Relaxed structures: Mg2ZrTaN4

The Mg and Ta atoms of Mg2ZrTaN4 were arranged in different patterns on the sites that they share. All patterns used one cell of 16 atoms with 6 of these sites, and the atoms and the lattice relaxed.

Mg2ZrTaN4 (P2/m), relaxed in PBEsol:
{"group": "P2/m", "cell": {"a": 5.404, "b": 3.111, "c": 5.424, "beta": 109.28}, "sites": [["Mg", "1a", 0, 0, 0], ["Mg", "1e", 0.5, 0.5, 0], ["N", "2m", 0.2573, 0, 0.7416], ["N", "2n", 0.2608, 0.5, 0.2595], ["Ta", "1g", 0.5, 0, 0.5], ["Zr", "1f", 0, 0.5, 0.5]]}

Mg2ZrTaN4 (Imma), Imma order with 62% unlike pairs, relaxed in PBEsol:
{"group": "Imma", "cell": {"a": 6.219, "b": 8.82, "c": 6.159}, "sites": [["Mg", "4a", 0, 0, 0], ["Mg", "4d", 0.25, 0.25, 0.75], ["N", "4e", 0, 0.25, 0.0074], ["N", "4e", 0, 0.25, 0.5043], ["N", "8g", 0.25, 0.0014, 0.75], ["Ta", "4b", 0, 0, 0.5], ["Zr", "4c", 0.25, 0.25, 0.25]]}

Mg2ZrTaN4 (Cmmm), relaxed in r2SCAN:
{"group": "Cmmm", "cell": {"a": 6.287, "b": 8.656, "c": 3.138}, "sites": [["Mg", "4e", 0.25, 0.25, 0], ["N", "4g", 0.2421, 0, 0], ["N", "4j", 0, 0.242, 0.5], ["Ta", "2d", 0, 0, 0.5], ["Zr", "2c", 0, 0.5, 0.5]]}

Mg2ZrTaN4 (Cmmm), relaxed in PBEsol:
{"group": "Cmmm", "cell": {"a": 6.259, "b": 8.645, "c": 3.124}, "sites": [["Mg", "4e", 0.25, 0.25, 0], ["N", "4g", 0.2422, 0.5, 0], ["N", "4j", 0, 0.2577, 0.5], ["Ta", "2c", 0, 0.5, 0.5], ["Zr", "2d", 0, 0, 0.5]]}

Mg2ZrTaN4 (Imma), Imma order with 46% unlike pairs, relaxed in r2SCAN:
{"group": "Imma", "cell": {"a": 6.211, "b": 6.33, "c": 8.869}, "sites": [["Mg", "4b", 0, 0, 0.5], ["Mg", "4d", 0.25, 0.25, 0.75], ["N", "8h", 0, 0.0105, 0.2497], ["N", "8i", 0.2484, 0.25, 0.0085], ["Ta", "4c", 0.25, 0.25, 0.25], ["Zr", "4a", 0, 0, 0]]}

Mg2ZrTaN4 (Imma), Imma order with 46% unlike pairs, relaxed in PBEsol:
{"group": "Imma", "cell": {"a": 6.188, "b": 6.306, "c": 8.835}, "sites": [["Mg", "4b", 0, 0, 0.5], ["Mg", "4d", 0.25, 0.25, 0.75], ["N", "8h", 0, 0.0109, 0.2497], ["N", "8i", 0.2483, 0.25, 0.0081], ["Ta", "4c", 0.25, 0.25, 0.25], ["Zr", "4a", 0, 0, 0]]}
